Relaxed structures: Sn2P2Te5

In Sn2P2Te5, every P atom was replaced by Sb or Bi. Each began in the structure of Sn2P2Te5, and the atoms and the lattice relaxed within its symmetry.

Sn2P2Te5 (P-3m1), relaxed in LDA (CP2K):
{"group": "P-3m1", "cell": {"a": 4.131, "c": 16.537}, "sites": [["P", "2c", 0, 0, 0.3363], ["Sn", "2d", "1/3", "2/3", 0.1183], ["Te", "1a", 0, 0, 0], ["Te", "2d", "1/3", "2/3", 0.421], ["Te", "2d", "1/3", "2/3", 0.7657]]}

Sn2Sb2Te5 (P-3m1), relaxed in rVV10 (our DFT code):
{"group": "P-3m1", "cell": {"a": 4.468, "c": 17.704}, "sites": [["Sb", "2c", 0, 0, 0.329], ["Sn", "2d", "1/3", "2/3", 0.1089], ["Te", "1a", 0, 0, 0], ["Te", "2d", "1/3", "2/3", 0.4228], ["Te", "2d", "1/3", "2/3", 0.7842]]}

Sn2Sb2Te5 (P-3m1), relaxed in LDA (CP2K):
{"group": "P-3m1", "cell": {"a": 4.339, "c": 17.141}, "sites": [["Sb", "2c", 0, 0, 0.3279], ["Sn", "2d", "1/3", "2/3", 0.1083], ["Te", "1a", 0, 0, 0], ["Te", "2d", "1/3", "2/3", 0.4241], ["Te", "2d", "1/3", "2/3", 0.7857]]}

Sn2Bi2Te5 (P-3m1), relaxed in rVV10 (our DFT code):
{"group": "P-3m1", "cell": {"a": 4.524, "c": 17.835}, "sites": [["Bi", "2c", 0, 0, 0.3276], ["Sn", "2d", "1/3", "2/3", 0.1065], ["Te", "1a", 0, 0, 0], ["Te", "2d", "1/3", "2/3", 0.4234], ["Te", "2d", "1/3", "2/3", 0.7887]]}

Sn2Bi2Te5 (P-3m1), relaxed in LDA (CP2K):
{"group": "P-3m1", "cell": {"a": 4.39, "c": 17.279}, "sites": [["Bi", "2c", 0, 0, 0.3267], ["Sn", "2d", "1/3", "2/3", 0.106], ["Te", "1a", 0, 0, 0], ["Te", "2d", "1/3", "2/3", 0.4248], ["Te", "2d", "1/3", "2/3", 0.7903]]}
